Relaxed structures: BaSi2

In BaSi2, a fraction x of the Ba atoms was replaced by Sr. Every composition used one cell of 12 atoms with 4 of these sites, and the atoms and the lattice relaxed.

Ba3SrSi8 (R32), relaxed in r2SCAN (VASP):
{"group": "R32", "cell": {"a": 9.439, "c": 11.63}, "sites": [["Ba", "9e", 0, 0.7508, 0.5], ["Si", "6c", 0, 0, 0.2873], ["Si", "18f", 0.0512, 0.445, 0.4021], ["Sr", "3a", 0, 0, 0]]}

BaSrSi4 (C2221), relaxed in r2SCAN (VASP):
{"group": "C222_1", "cell": {"a": 9.357, "b": 9.429, "c": 6.636}, "sites": [["Ba", "4b", 0, 0.3757, 0.75], ["Si", "8c", 0.1268, 0.29, 0.209], ["Si", "8c", 0.2021, 0.123, 0.9536], ["Sr", "4a", 0.1249, 0, 0.5]]}

BaSrSi4 (C2221), relaxed in PBEsol (VASP):
{"group": "C222_1", "cell": {"a": 9.266, "b": 9.355, "c": 6.568}, "sites": [["Ba", "4b", 0, 0.3759, 0.75], ["Si", "8c", 0.1268, 0.2914, 0.208], ["Si", "8c", 0.2007, 0.1229, 0.9526], ["Sr", "4a", 0.1252, 0, 0.5]]}

BaSrSi4 (C2221), relaxed in LDA (ABINIT):
{"group": "C222_1", "cell": {"a": 9.179, "b": 9.282, "c": 6.513}, "sites": [["Ba", "4b", 0, 0.376, 0.75], ["Si", "8c", 0.127, 0.2909, 0.2083], ["Si", "8c", 0.2003, 0.1227, 0.9523], ["Sr", "4a", 0.1253, 0, 0.5]]}

BaSr3Si8 (R32), relaxed in r2SCAN (VASP):
{"group": "R32", "cell": {"a": 9.344, "c": 11.363}, "sites": [["Ba", "3a", 0, 0, 0], ["Si", "6c", 0, 0, 0.2997], ["Si", "18f", 0.0564, 0.4475, 0.4016], ["Sr", "9e", 0, 0.75, 0.5]]}

BaSr3Si8 (R32), relaxed in PBEsol (VASP):
{"group": "R32", "cell": {"a": 9.268, "c": 11.265}, "sites": [["Ba", "3a", 0, 0, 0], ["Si", "6c", 0, 0, 0.3006], ["Si", "18f", 0.0553, 0.4484, 0.4011], ["Sr", "9e", 0, 0.7498, 0.5]]}

SrSi2 (P4332), relaxed in r2SCAN (VASP):
{"group": "P4_332", "cell": {"a": 6.54}, "sites": [["Si", "8c", 0.0787, 0.5787, 0.9213], ["Sr", "4a", 0.125, 0.125, 0.125]]}

SrSi2 (P4332), relaxed in LDA (ABINIT):
{"group": "P4_332", "cell": {"a": 6.424}, "sites": [["Si", "8c", 0.0768, 0.5768, 0.9232], ["Sr", "4a", 0.125, 0.125, 0.125]]}
